Relaxed structures: TiMoS2Te2

In TiMoS2Te2, one Mo atom in 4 was replaced by Al, In or W. All runs used one cell of 24 atoms, in which the atoms and the lattice relaxed.

Al substituting for Mo in TiMoS2Te2 (P-6m2), 1 in 4, spin-polarized, relaxed in rev-vdW-DF2 (VASP):
{"group": "P-6m2", "cell": {"a": 6.832, "c": 12.918}, "sites": [["Al", "1b", 0, 0, 0.5], ["Mo", "3k", 0.5024, 0.0049, 0.5], ["S", "2g", 0, 0, 0.1148], ["S", "6n", 0.0003, 0.5002, 0.1148], ["Te", "2h", "1/3", "2/3", 0.3583], ["Te", "6n", 0.343, 0.1715, 0.3479], ["Ti", "1c", "1/3", "2/3", 0], ["Ti", "3j", 0.3324, 0.1662, 0]]}

In substituting for Mo in TiMoS2Te2 (P-6m2), 1 in 4, spin-polarized, relaxed in rev-vdW-DF2 (VASP):
{"group": "Amm2", "cell": {"a": 13.386, "b": 6.765, "c": 11.936}, "sites": [["In", "2a", 0, 0, 0.2005], ["Mo", "2a", 0, 0, 0.7062], ["Mo", "4d", 0, 0.2297, 0.8895], ["S", "4c", 0.3887, 0, 0.1628], ["S", "4c", 0.3898, 0, 0.6611], ["S", "8f", 0.3889, 0.2497, 0.9128], ["Te", "4c", 0.1199, 0, 0.5089], ["Te", "4c", 0.1352, 0, 0.0097], ["Te", "8f", 0.1745, 0.2159, 0.7631], ["Ti", "2b", 0.5, 0, 0.4955], ["Ti", "2b", 0.5, 0, 0.9968], ["Ti", "4e", 0.5, 0.2494, 0.2465]]}

W substituting for Mo in TiMoS2Te2 (P-6m2), 1 in 4, spin-polarized, relaxed in rev-vdW-DF2 (VASP):
{"group": "P-6m2", "cell": {"a": 6.875, "c": 12.697}, "sites": [["Mo", "3k", 0.0011, 0.5005, 0.5], ["S", "2g", 0, 0, 0.1161], ["S", "6n", 0.5, 0, 0.116], ["Te", "2h", "1/3", "2/3", 0.3533], ["Te", "6n", 0.3341, 0.167, 0.3537], ["Ti", "1c", "1/3", "2/3", 0], ["Ti", "3j", 0.3332, 0.1666, 0], ["W", "1b", 0, 0, 0.5]]}

W substituting for Mo in TiMoS2Te2 (P-6m2), 1 in 4, spin-polarized, relaxed in r2SCAN+rVV10 (VASP):
{"group": "P-6m2", "cell": {"a": 6.88, "c": 13.06}, "sites": [["Mo", "3k", 0.0031, 0.5015, 0.5], ["S", "2g", 0, 0, 0.1128], ["S", "6n", 0.5, 0.0001, 0.1128], ["Te", "2h", "1/3", "2/3", 0.3575], ["Te", "6n", 0.3336, 0.1668, 0.3593], ["Ti", "1c", "1/3", "2/3", 0], ["Ti", "3j", 0.3333, 0.1666, 0], ["W", "1b", 0, 0, 0.5]]}
